Crystal record: BaTe2S (P-421m)

BaTe2S was modelled from BaTe3 (P-421m) by replacing 33.3% of the Te by S in an ordered pattern.

Structure relaxed by PBEsol in the program VASP. Relaxed separately: the machine-learned potential SevenNet-0 and r2SCAN (VASP).

Computing times, on virtual CPUs of a shared server
Method | k-points | One run
PBEsol (VASP) | 3×3×6 | 99 s on 1 CPU
r2SCAN (VASP) | 3×3×6 | 3.1 min on 1 CPU
SevenNet-0 | n/a | under 1 s on 1 CPU
One run is the wall time to compute the 8-atom cell from scratch, at fixed geometry with those k-points, plus any analysis of its bands, orbitals and charges, which differs between methods.

An atom moved by 0.8 Å as the cell relaxed, so its bonds may not be those that it was built with. Spin-orbit coupling is left out of the properties listed below, though the crystal holds Te. The formation energy's elemental references include the S8 molecule.

The crystal is tetragonal (P-421m). Its primitive cell in POSCAR format:
BaTe2S
1.0
7.4709 0 0
0 7.4709 0
0 0 4.5051
Te S Ba
4 2 2
Direct
0.6993 0.8007 0.4885
0.8007 0.3007 0.5115
0.3007 0.1993 0.4885
0.1993 0.6993 0.5115
0.5 0 0.1989
0 0.5 0.8011
0.5 0.5 0
0 0 0

Ba has 8 Te at 3.48 to 3.55 Å.

Property | PBEsol | SevenNet-0 | r2SCAN
Band gap (eV) | 0.00 | n/a | 0.57
Formation energy (eV/atom) | −0.863 | −0.927 | n/a
Volume per atom (Å³) | 31.43 | 34.68 | 33.98
Bulk modulus (GPa) | 29 | n/a | n/a
Shear modulus (GPa) | 14 | n/a | n/a

It has no band gap in PBEsol.

At 0 K, PBEsol finds no imaginary vibration at the zone centre, though SevenNet-0 finds it unstable, with imaginary vibration at the zone centre (down to 58i cm⁻¹).